Relaxed structures: ScInN2

A uniaxial stress strained ScInN2 along [0001]. Positive strain is tensile. Indices refer to the conventional cell of the ordered crystal (R-3m). On the cubic axes of the simpler crystal in which Sc and In aren't told apart, [0001] is of the type <111>. The atoms and the rest of the lattice relaxed, so that the only stress is the imposed one.

ScInN2 (R-3m), -3% uniaxial strain along [0001], relaxed in PBE (VASP):
{"group": "R-3m", "cell": {"a": 3.293, "c": 30.833}, "sites": [["In", "6c", 0, 0, 0.3766], ["N", "3a", 0, 0, 0], ["N", "3b", 0, 0, 0.5], ["N", "6c", 0, 0, 0.2466], ["Sc", "6c", 0, 0, 0.1258]]}

ScInN2 (R-3m), -1.5% uniaxial strain along [0001], relaxed in PBE (VASP):
{"group": "R-3m", "cell": {"a": 3.282, "c": 31.31}, "sites": [["In", "6c", 0, 0, 0.3766], ["N", "3a", 0, 0, 0], ["N", "3b", 0, 0, 0.5], ["N", "6c", 0, 0, 0.2466], ["Sc", "6c", 0, 0, 0.1258]]}

ScInN2 (R-3m), +1.5% uniaxial strain along [0001], relaxed in PBE (VASP):
{"group": "R-3m", "cell": {"a": 3.263, "c": 32.264}, "sites": [["In", "6c", 0, 0, 0.3766], ["N", "3a", 0, 0, 0], ["N", "3b", 0, 0, 0.5], ["N", "6c", 0, 0, 0.2465], ["Sc", "6c", 0, 0, 0.1259]]}

ScInN2 (R-3m), +3% uniaxial strain along [0001], relaxed in PBE (VASP):
{"group": "R-3m", "cell": {"a": 3.255, "c": 32.741}, "sites": [["In", "6c", 0, 0, 0.3766], ["N", "3a", 0, 0, 0], ["N", "3b", 0, 0, 0.5], ["N", "6c", 0, 0, 0.2465], ["Sc", "6c", 0, 0, 0.1259]]}

ScInN2 (R-3m), +3% uniaxial strain along [0001], other dimensions held, relaxed in PBE (VASP):
{"group": "R-3m", "cell": {"a": 3.272, "c": 32.741}, "sites": [["In", "6c", 0, 0, 0.3766], ["N", "3a", 0, 0, 0], ["N", "3b", 0, 0, 0.5], ["N", "6c", 0, 0, 0.2465], ["Sc", "6c", 0, 0, 0.1259]]}
